Relaxed structures: SnSiO4

Biaxial strain was applied to SnSiO4 in the (010) plane. Positive strain is tensile. Indices refer to the conventional cell of the ordered crystal (Cmmm). On the tetragonal axes of the simpler crystal in which Si and Sn aren't told apart, (010) is of the type {110}. The atoms and the rest of the lattice relaxed, so that the only stress is the imposed one.

SnSiO4 (Cmmm), -1.5% biaxial strain in the (010) plane, relaxed in PBEsol (VASP):
{"group": "Cmmm", "cell": {"a": 6.181, "b": 6.46, "c": 2.912}, "sites": [["O", "4g", 0.2197, 0.5, 0], ["O", "4j", 0, 0.1773, 0.5], ["Si", "2a", 0, 0, 0], ["Sn", "2c", 0, 0.5, 0.5]]}

SnSiO4 (Cmmm), -0.75% biaxial strain in the (010) plane, relaxed in PBEsol (VASP):
{"group": "Cmmm", "cell": {"a": 6.228, "b": 6.448, "c": 2.934}, "sites": [["O", "4g", 0.2195, 0.5, 0], ["O", "4j", 0, 0.1772, 0.5], ["Si", "2a", 0, 0, 0], ["Sn", "2c", 0, 0.5, 0.5]]}

SnSiO4 (Cmmm), +0.75% biaxial strain in the (010) plane, relaxed in PBEsol (VASP):
{"group": "Cmmm", "cell": {"a": 6.323, "b": 6.426, "c": 2.979}, "sites": [["O", "4g", 0.2193, 0.5, 0], ["O", "4j", 0, 0.1769, 0.5], ["Si", "2a", 0, 0, 0], ["Sn", "2c", 0, 0.5, 0.5]]}
